Relaxed structures: BaSrTi2O6

Biaxial strain was applied to BaSrTi2O6 in the (100) plane. Positive strain is tensile. The atoms and the rest of the lattice relaxed, so that the only stress is the imposed one.

BaSrTi2O6 (Pm), relaxed in PBEsol (VASP):
{"group": "Pm", "cell": {"a": 3.961, "b": 3.931, "c": 7.913, "beta": 90.14}, "sites": [["Ba", "1a", 0.001, 0, 0.4992], ["O", "1a", 0.4883, 0, 0.2472], ["O", "1a", 0.4893, 0, 0.7637], ["O", "1b", 0.4856, 0.5, 0.0049], ["O", "1b", 0.4924, 0.5, 0.5084], ["O", "1b", 0.9864, 0.5, 0.246], ["O", "1b", 0.9867, 0.5, 0.7638], ["Sr", "1a", 0.0079, 0, 0.9976], ["Ti", "1b", 0.5104, 0.5, 0.2393], ["Ti", "1b", 0.512, 0.5, 0.75]]}

BaSrTi2O6 (Pm), -1.6% biaxial strain in the (100) plane, relaxed in PBEsol (VASP):
{"group": "Pmm2", "cell": {"a": 3.868, "b": 7.786, "c": 4.051}, "sites": [["Ba", "1a", 0, 0, 0.006], ["O", "1c", 0.5, 0, 0.4906], ["O", "1d", 0.5, 0.5, 0.4763], ["O", "2g", 0, 0.2568, 0.4825], ["O", "2h", 0.5, 0.2603, 0.9782], ["Sr", "1b", 0, 0.5, 0.0204], ["Ti", "2h", 0.5, 0.2548, 0.5225]]}

BaSrTi2O6 (Pm), -0.8% biaxial strain in the (100) plane, relaxed in PBEsol (VASP):
{"group": "Pm", "cell": {"a": 4.008, "b": 3.899, "c": 7.849, "beta": 90.06}, "sites": [["Ba", "1a", 0.0041, 0, 0.5014], ["O", "1a", 0.4846, 0, 0.2456], ["O", "1a", 0.485, 0, 0.7605], ["O", "1b", 0.4796, 0.5, 0.0026], ["O", "1b", 0.4911, 0.5, 0.5034], ["O", "1b", 0.9809, 0.5, 0.2428], ["O", "1b", 0.9811, 0.5, 0.762], ["Sr", "1a", 0.0159, 0, 0.0011], ["Ti", "1b", 0.5186, 0.5, 0.2453], ["Ti", "1b", 0.519, 0.5, 0.7553]]}

BaSrTi2O6 (Pm), +0.8% biaxial strain in the (100) plane, relaxed in PBEsol (VASP):
{"group": "Pm", "cell": {"a": 3.924, "b": 3.962, "c": 7.976, "beta": 90.1}, "sites": [["Ba", "1a", 0.9983, 0, 0.4979], ["O", "1a", 0.4922, 0, 0.2469], ["O", "1a", 0.4927, 0, 0.7647], ["O", "1b", 0.4912, 0.5, 0.0061], ["O", "1b", 0.4942, 0.5, 0.5114], ["O", "1b", 0.9915, 0.5, 0.7653], ["O", "1b", 0.9916, 0.5, 0.2486], ["Sr", "1a", 0.0013, 0, 0.9954], ["Ti", "1b", 0.5025, 0.5, 0.2361], ["Ti", "1b", 0.5044, 0.5, 0.7477]]}

BaSrTi2O6 (Pm), +1.6% biaxial strain in the (100) plane, relaxed in PBEsol (VASP):
{"group": "Pm", "cell": {"a": 3.898, "b": 3.994, "c": 8.039, "beta": 90.05}, "sites": [["Ba", "1a", 0.9968, 0, 0.4968], ["O", "1a", 0.4947, 0, 0.2461], ["O", "1a", 0.4948, 0, 0.7651], ["O", "1b", 0.4944, 0.5, 0.007], ["O", "1b", 0.4953, 0.5, 0.5138], ["O", "1b", 0.9944, 0.5, 0.7667], ["O", "1b", 0.9946, 0.5, 0.2508], ["Sr", "1a", 0.9977, 0, 0.9935], ["Ti", "1b", 0.498, 0.5, 0.2339], ["Ti", "1b", 0.4992, 0.5, 0.7465]]}

BaSrTi2O6 (Pm), +1.6% biaxial strain in the (100) plane, other dimensions held, relaxed in PBEsol (VASP):
{"group": "Pm", "cell": {"a": 3.961, "b": 3.994, "c": 8.039, "beta": 90.14}, "sites": [["Ba", "1a", 0.0005, 0, 0.497], ["O", "1a", 0.4887, 0, 0.2474], ["O", "1a", 0.4906, 0, 0.7653], ["O", "1b", 0.487, 0.5, 0.0071], ["O", "1b", 0.4928, 0.5, 0.5137], ["O", "1b", 0.9863, 0.5, 0.2488], ["O", "1b", 0.9871, 0.5, 0.7659], ["Sr", "1a", 0.0072, 0, 0.9937], ["Ti", "1b", 0.5086, 0.5, 0.2343], ["Ti", "1b", 0.5109, 0.5, 0.7469]]}
